Relaxed structures: AlGaMgO4

Films of AlGaMgO4 with (11-20) faces were cut to different thicknesses. Each has the bulk's composition, and bare surfaces. Indices refer to the conventional cell of the ordered crystal (R3m). The in-plane lattice was held at the bulk's, and all atoms relaxed.

AlGaMgO4 (R3m), relaxed in PBE (VASP):
{"group": "R3m", "cell": {"a": 3.174, "c": 25.597}, "sites": [["Al", "3a", 0, 0, 0.9968], ["Ga", "3a", 0, 0, 0.2149], ["Mg", "3a", 0, 0, 0.7775], ["O", "3a", 0, 0, 0.1356], ["O", "3a", 0, 0, 0.2945], ["O", "3a", 0, 0, 0.6996], ["O", "3a", 0, 0, 0.8811]]}

The (11-20) surface of AlGaMgO4 (R3m), 4.8 Å film, relaxed in PBE (VASP):
21
Lattice="8.7269 0 0 -1.1541 5.3744 0 0 0 16.1736" pbc="T T F"
O 0.916 1.895 5.743
O 4.484 1.746 6.304
Ga 2.623 1.972 6.398
Mg 4.875 3.654 6.454
O 6.921 3.562 6.589
O 2.843 3.884 6.596
Al -0.356 2.496 6.756
O 2.658 0.912 8.087
Mg 5.031 0.988 8.087
O 8.147 1.196 8.087
O 0.212 3.674 8.087
Ga 1.899 4.448 8.087
Al 6.919 4.684 8.087
O 5.094 4.797 8.087
Al -0.356 2.496 9.418
O 6.921 3.562 9.585
O 2.843 3.884 9.578
Mg 4.875 3.654 9.72
Ga 2.623 1.972 9.775
O 4.484 1.746 9.87
O 0.916 1.895 10.431

The (11-20) surface of AlGaMgO4 (R3m), 6.3 Å film, relaxed in PBE (VASP):
28
Lattice="8.7269 0 0 -1.1541 5.3744 0 0 0 17.7605" pbc="T T F"
O 0.872 1.43 6.1
O 6.856 3.813 6.225
O 4.584 1.7 6.262
O 2.712 3.674 6.274
Mg 4.814 3.673 6.433
Ga 2.736 1.817 6.478
Al -0.493 2.647 6.743
Al -1.049 5.309 6.903
O 7.568 1.149 7.473
O 0.219 4.109 7.491
Mg 5.583 1.117 7.906
Ga 2.225 4.434 7.919
O 2.759 0.855 8.164
O 4.32 4.581 8.156
O 4.897 1.894 9.605
O 2.182 3.542 9.597
Ga 2.802 1.747 9.842
Mg 5.006 3.804 9.854
O 0.796 1.422 10.269
O 6.991 3.836 10.287
Al -0.472 2.622 10.858
Al -1.07 5.334 11.018
Mg 5.391 0.986 11.327
Ga 2.159 4.505 11.283
O 3.289 0.987 11.487
O 7.433 1.125 11.535
O 4.007 4.387 11.498
O 0.295 4.118 11.66

The (11-20) surface of AlGaMgO4 (R3m), 7.9 Å film, relaxed in PBE (VASP):
35
Lattice="8.7269 0 0 -1.1541 5.3744 0 0 0 19.3473" pbc="T T F"
O 4.454 1.982 6.163
O 1.771 3.442 6.346
Mg 5.282 3.712 6.412
Ga 2.609 1.751 6.468
O 0.777 1.146 6.716
O 7.176 3.934 6.658
Al -0.179 2.748 6.994
O 4.241 4.576 7.81
Mg 5.412 1.179 7.914
O 3.135 0.741 8.036
Ga 2.239 4.269 7.966
O 7.497 1.578 8.159
Al -1.047 5.336 8.152
O 0.27 3.84 8.385
O 0.839 1.106 9.674
Ga 2.782 1.57 9.674
O 4.867 1.915 9.674
Al 8.121 2.67 9.674
O 2.688 3.472 9.674
Mg 4.864 3.889 9.674
O 6.844 4.337 9.674
O 0.27 3.84 10.962
O 7.497 1.578 11.189
Al -1.047 5.336 11.196
O 3.135 0.741 11.311
Mg 5.412 1.179 11.434
Ga 2.239 4.269 11.381
O 4.241 4.576 11.537
Al -0.179 2.748 12.353
O 0.777 1.146 12.631
O 7.176 3.934 12.69
Ga 2.609 1.751 12.879
Mg 5.282 3.712 12.935
O 1.771 3.442 13.001
O 4.454 1.982 13.184
